Relaxed structures: CoAl

A uniaxial stress strained CoAl along [111]. Positive strain is tensile. The atoms and the rest of the lattice relaxed, so that the only stress is the imposed one.

CoAl (Pm-3m), +1.5% uniaxial strain along [111], relaxed in PBEsol (VASP):
{"group": "R-3m", "cell": {"a": 3.981, "c": 4.962}, "sites": [["Al", "3a", 0, 0, 0], ["Co", "3b", 0, 0, 0.5]]}

CoAl (Pm-3m), +3% uniaxial strain along [111], relaxed in PBEsol (VASP):
{"group": "R-3m", "cell": {"a": 3.97, "c": 5.036}, "sites": [["Al", "3a", 0, 0, 0], ["Co", "3b", 0, 0, 0.5]]}

CoAl (Pm-3m), +4.5% uniaxial strain along [111], relaxed in PBEsol (VASP):
{"group": "R-3m", "cell": {"a": 3.958, "c": 5.109}, "sites": [["Al", "3a", 0, 0, 0], ["Co", "3b", 0, 0, 0.5]]}

CoAl (Pm-3m), +4.5% uniaxial strain along [111], other dimensions held, relaxed in PBEsol (VASP):
{"group": "R-3m", "cell": {"a": 3.992, "c": 5.109}, "sites": [["Al", "3a", 0, 0, 0], ["Co", "3b", 0, 0, 0.5]]}
